Computed properties of Ba6RuPtPd8Au8 (P2)

Ba6RuPtPd8Au8 was modelled from Ca3PtPd8 (R-3m) by replacing Ca by Ba, then making a 2 + 2 superlattice of Pd and Au (11-20) planes (on the ordered crystal's own axes), then replacing 50% of the Pt by Ru in an ordered pattern.

How was it computed?
r2SCAN: meta-GGA DFT (our DFT code), gave the structure
HSE06: hybrid DFT (our DFT code), relaxed for itself

Computing times, on virtual CPUs of a shared AMD EPYC server
Method | k-points | One run
r2SCAN (our DFT code) | 5×3×3 | 2.8 min on 2 CPUs
r2SCAN (VASP) | 5×3×3 | not given
r2SCAN+rVV10 (our DFT code) | 5×3×3 | 1.7 min on 2 CPUs
HISS+SOC (our DFT code) | 5×3×3 | 19 min on 16 CPUs
HSE06 (our DFT code) | 5×3×3 | 2.4 min on 12 CPUs
One run is the wall time to compute the 24-atom cell from scratch, at fixed geometry with those k-points, plus any analysis of its bands, orbitals and charges, which differs between methods.

HSE06 tends to make a metal's bands too wide and its moments too large, so a GGA is often nearer to measurement. The density of states is a broadened average over interpolated bands, and can be 20% or more from the value at the Fermi level itself.

Where are the atoms?
data_Ba6RuPtPd8Au8
_symmetry_space_group_name_H-M 'P2'
_symmetry_Int_Tables_number 3
_cell_length_a 9.762
_cell_length_b 5.684
_cell_length_c 9.861
_cell_angle_alpha 90
_cell_angle_beta 109.58
_cell_angle_gamma 90
loop_
_atom_site_label
_atom_site_fract_x
_atom_site_fract_y
_atom_site_fract_z
Ba1 0 0.9887 0
Ba2 0 0.5233 0.5
Ba3 0.4195 0.002 0.1396
Ba4 0.5677 0.4964 0.3546
Au1 0.0039 0.031 0.671
Pd1 0.0045 0.4814 0.1635
Au2 0.2543 0.004 0.5846
Pd2 0.2458 0.4959 0.0811
Au3 0.7578 0.7449 0.1664
Pd3 0.2512 0.2459 0.3338
Au4 0.2448 0.743 0.3298
Pd4 0.7485 0.2525 0.1632
Ru1 0.5 0.9967 0.5
Pt1 0.5 0.4969 0

What does the calculation predict?
Property | r2SCAN | HSE06
Formation energy (eV/atom) | −0.539 | −0.555
Volume per atom (Å³) | 21.48 | 21.55
Density of states within 0.4 eV of E_F (states/eV per atom) | 0.39 | 0.26

It has no band gap in r2SCAN. It has none in HISS+SOC or HSE06 either.

What is known of its stability?
At 0 K, the machine-learned potential PET-OMat-S finds no imaginary vibration in a supercell of 48 atoms. Its r2SCAN energy of mixing from Ba3PtPd4Au4 and Ba3RuPd4Au4 in the P2 structure is −6 meV/atom.